Relaxed structures: NbZn2Ga

One point defect at a time was put into NbZn2Ga: Nb-on-Ga antisite; Nb vacancy. The perfect cell has 32 atoms. Its lattice was held, and the atoms relaxed.

NbZn2Ga (P4/mmm), relaxed in PBEsol:
{"group": "P4/mmm", "cell": {"a": 3.851, "c": 3.967}, "sites": [["Ga", "1c", 0.5, 0.5, 0], ["Nb", "1a", 0, 0, 0], ["Zn", "2e", 0, 0.5, 0.5]]}

NbZn2Ga (P4/mmm), relaxed in r2SCAN+SOC:
{"group": "P4/mmm", "cell": {"a": 3.874, "c": 3.99}, "sites": [["Ga", "1c", 0.5, 0.5, 0], ["Nb", "1a", 0, 0, 0], ["Zn", "2e", 0, 0.5, 0.5]]}

A neutral Nb-on-Ga antisite in NbZn2Ga (P4/mmm), 32-atom cell, relaxed in r2SCAN:
{"group": "I4/mmm", "cell": {"a": 10.956, "c": 7.981}, "sites": [["Ga", "2b", 0, 0, 0.5], ["Ga", "4c", 0, 0.5, 0], ["Ga", "8h", 0.2494, 0.2494, 0.5], ["Nb", "2a", 0, 0, 0], ["Nb", "8i", 0, 0.2539, 0], ["Nb", "8j", 0, 0.2516, 0.5], ["Zn", "16k", 0.126, 0.374, 0.25], ["Zn", "16m", 0.1235, 0.1235, 0.2493]]}

A neutral Nb-on-Ga antisite in NbZn2Ga (P4/mmm), 32-atom cell, relaxed in PBEsol:
{"group": "I4/mmm", "cell": {"a": 10.892, "c": 7.934}, "sites": [["Ga", "2b", 0, 0, 0.5], ["Ga", "4c", 0, 0.5, 0], ["Ga", "8h", 0.2494, 0.2494, 0.5], ["Nb", "2a", 0, 0, 0], ["Nb", "8i", 0, 0.2535, 0], ["Nb", "8j", 0, 0.2515, 0.5], ["Zn", "16k", 0.126, 0.374, 0.25], ["Zn", "16m", 0.1236, 0.1236, 0.2492]]}

A neutral Nb-on-Ga antisite in NbZn2Ga (P4/mmm), 32-atom cell, relaxed in r2SCAN+SOC:
{"group": "I4/mmm", "cell": {"a": 10.957, "c": 7.98}, "sites": [["Ga", "2b", 0, 0, 0.5], ["Ga", "4c", 0, 0.5, 0], ["Ga", "8h", 0.2494, 0.2494, 0.5], ["Nb", "2a", 0, 0, 0], ["Nb", "8i", 0, 0.254, 0], ["Nb", "8j", 0, 0.2517, 0.5], ["Zn", "16k", 0.126, 0.374, 0.25], ["Zn", "16m", 0.1235, 0.1235, 0.2493]]}

A neutral Nb vacancy in NbZn2Ga (P4/mmm), 32-atom cell, relaxed in r2SCAN:
{"group": "I4/mmm", "cell": {"a": 10.956, "c": 7.981}, "sites": [["Ga", "8i", 0, 0.2437, 0], ["Ga", "8j", 0, 0.2496, 0.5], ["Nb", "2b", 0, 0, 0.5], ["Nb", "4c", 0, 0.5, 0], ["Nb", "8h", 0.2477, 0.2477, 0], ["Zn", "16k", 0.1254, 0.3746, 0.25], ["Zn", "16m", 0.122, 0.122, 0.2438]]}

A neutral Nb vacancy in NbZn2Ga (P4/mmm), 32-atom cell, relaxed in PBEsol:
{"group": "I4/mmm", "cell": {"a": 10.892, "c": 7.934}, "sites": [["Ga", "8i", 0, 0.2433, 0], ["Ga", "8j", 0, 0.2496, 0.5], ["Nb", "2b", 0, 0, 0.5], ["Nb", "4c", 0, 0.5, 0], ["Nb", "8h", 0.2481, 0.2481, 0], ["Zn", "16k", 0.1254, 0.3746, 0.25], ["Zn", "16m", 0.122, 0.122, 0.2437]]}

A neutral Nb vacancy in NbZn2Ga (P4/mmm), 32-atom cell, relaxed in r2SCAN+SOC:
{"group": "I4/mmm", "cell": {"a": 10.957, "c": 7.98}, "sites": [["Ga", "8i", 0, 0.2436, 0], ["Ga", "8j", 0, 0.2496, 0.5], ["Nb", "2b", 0, 0, 0.5], ["Nb", "4c", 0, 0.5, 0], ["Nb", "8h", 0.2477, 0.2477, 0], ["Zn", "16k", 0.1254, 0.3746, 0.25], ["Zn", "16m", 0.122, 0.122, 0.2439]]}
